Tetragonal V8Cr from first principles

The starting structure is a calculated one from the Alexandria database (agm003300310).

The geometry is from PBEsol (our DFT code, 420 eV cutoff) under symmetry constraints. Single-point runs followed with the hybrid HSE06 (our DFT code) and the hybrid HSEsol (our DFT code). Values from the machine-learned potential PET-OMat-S follow a separate relaxation.

Computing times, on virtual CPUs of a shared AMD EPYC server
Method | k-points | One run
PBEsol (our DFT code) | 10×10×10 | 61 s on 1 CPU
MS1 (VASP) | 10×10×10 | not given
HSE06 (our DFT code) | 10×10×10 | 98 s on 16 CPUs
HSEsol (our DFT code) | 10×10×10 | 62 s on 16 CPUs
PET-OMat-S | n/a | under 1 s on 1 CPU
PBEsol+DMFT (w2dynamics) | 12×12×12 | not given
One run is the wall time to compute the 9-atom cell from scratch, at fixed geometry with those k-points, plus any analysis of its bands, orbitals and charges, which differs between methods. DMFT's k-points and times are for primitive cells, which can have fewer atoms, and one run covers its bands and all the iterations of its loop.

The properties listed below are for a state with no moment on Cr. HSE06 tends to make a metal's bands too wide and its moments too large, so a GGA is often nearer to measurement. HSEsol tends to make a metal's bands too wide and its moments too large, so a GGA is often nearer to measurement. HSEsol is HSE06's screened hybrid on PBEsol in place of PBE. The density of states is a broadened average over interpolated bands, and can be 20% or more from the value at the Fermi level itself.

Property | Method and value
Formation energy (eV/atom) | PBEsol gives −0.019, PET-OMat-S gives −0.015
Volume per atom (Å³) | PBEsol gives 12.72, PET-OMat-S gives 13.21
Bulk modulus (GPa) | PBEsol gives 205
Density of states at E_F (states/eV per atom) | PBEsol gives 1.58, HSE06 gives 1.16, HSEsol gives 1.15
Shear modulus (GPa) | PBEsol gives 37
Debye temperature from elasticity (K) | PBEsol gives 340
Highest phonon at Γ (cm⁻¹) | PBEsol gives 266, PET-OMat-S gives 244

It has no band gap in PBEsol, and the states at the Fermi level are mainly V d. It has none in HSE06 or HSEsol either. r2SCAN in the program GPAW has no result, as it didn't converge within the allowed steps. Dynamical mean-field theory (PBEsol+DMFT in w2dynamics; U = 4.5 eV and J = 0.7 eV on Cr d; U = 4.9 eV and J = 0.64 eV on V d) describes the paramagnet at 600 K. Such results depend on U and J. The paramagnet is a Fermi liquid. It has a mass enhancement of 1.3 and no large unscreened d moment.

At 0 K, PBEsol finds no imaginary vibration at the zone centre, though PET-OMat-S finds almost no stiffness against one strain.

The crystal is tetragonal (I4/mmm). Its primitive cell in extended XYZ format, in Å:
9
Lattice="0 0 -2.9351 4.4162 -4.4162 -1.4675 -4.4162 -4.4162 1.4675" pbc="T T T"
V -1.439 -1.439 -1.468
V -2.977 -2.977 0
V 1.439 -1.439 -1.468
V 2.977 -2.977 -2.935
V -1.47 -4.416 -1.468
V 1.47 -4.416 -1.468
V 0 -5.886 0
V 0 -2.947 0
Cr 0 0 0